Computed properties of Ta2TeSe2S (P3m1)

This crystal was modelled from TaSe2 (P-3m1) by replacing 25% of the Se by S in an ordered pattern, then replacing 33.3% of the Se by Te in an ordered pattern.

PBE+D3(BJ): plane-wave DFT (VASP), gave the structure

Computing times, on virtual CPUs of a shared server
Method | k-points | One run
PBE+D3(BJ) (VASP) | 12×12×3 | not given
r2SCAN (GPAW) | 12×12×3 | 4.1 min on 2 CPUs
One run is the wall time to compute the 6-atom cell from scratch, at fixed geometry with those k-points, plus any analysis of its bands, orbitals and charges, which differs between methods.

The density of states is a broadened average over interpolated bands, and can be 20% or more from the value at the Fermi level itself. The formation energy's elemental references include the S8 molecule.

Trigonal, P3m1 (No. 156), with a = 3.455 Å, c = 12.463 Å
S 1c (2/3, 1/3, 0.6334)
Te 1c (2/3, 1/3, 0.1382)
Se 1b (1/3, 2/3, 0.8508), 1b (1/3, 2/3, 0.3802)
Ta 1a (0, 0, 0.9825), 1a (0, 0, 0.5149)

Formation energy (eV/atom): PBE+D3(BJ) gives −0.741
Volume per atom (Å³): PBE+D3(BJ) gives 21.48
Density of states within 0.4 eV of E_F (states/eV per atom): PBE+D3(BJ) gives 0.53

It has no band gap in PBE+D3(BJ), and the states at the Fermi level are mainly Ta d.

Its PBE+D3(BJ) energy of mixing from Ta2Se3S and Ta2Te3S in the P3m1 structure is +9 meV/atom.